Relaxed structures: TiPdSi2

Shear strain was applied to TiPdSi2 between [001] and [010]. The strain is the decrease of the right angle between them, in hundredths of a radian. Indices refer to the conventional cell of the ordered crystal (P21/m). Only the atoms relaxed in the strained cells.

TiPdSi2 (P21/m), +1.2% shear strain between [001] and [010], relaxed in PBEsol (VASP):
{"group": "P-1", "cell": {"a": 3.522, "b": 4.869, "c": 6.86, "alpha": 86.68, "beta": 89.31, "gamma": 89.96}, "sites": [["Pd", "2i", 0.2491, 0.6203, 0.3329], ["Si", "2i", 0.2508, 0.1489, 0.4593], ["Si", "2i", 0.2511, 0.3653, 0.9362], ["Ti", "2i", 0.2492, 0.8766, 0.8197]]}

TiPdSi2 (P21/m), +2.4% shear strain between [001] and [010], relaxed in PBEsol (VASP):
{"group": "P-1", "cell": {"a": 3.522, "b": 4.869, "c": 6.861, "alpha": 86.68, "beta": 88.62, "gamma": 89.92}, "sites": [["Pd", "2i", 0.2481, 0.6202, 0.3327], ["Si", "2i", 0.2516, 0.149, 0.4594], ["Si", "2i", 0.2521, 0.3653, 0.9363], ["Ti", "2i", 0.2485, 0.8767, 0.8198]]}

TiPdSi2 (P21/m), +3.6% shear strain between [001] and [010], relaxed in PBEsol (VASP):
{"group": "P-1", "cell": {"a": 3.523, "b": 4.869, "c": 6.861, "alpha": 86.68, "beta": 87.94, "gamma": 89.88}, "sites": [["Pd", "2i", 0.2472, 0.62, 0.3326], ["Si", "2i", 0.2524, 0.149, 0.4596], ["Si", "2i", 0.2531, 0.3653, 0.9365], ["Ti", "2i", 0.2477, 0.8768, 0.8198]]}
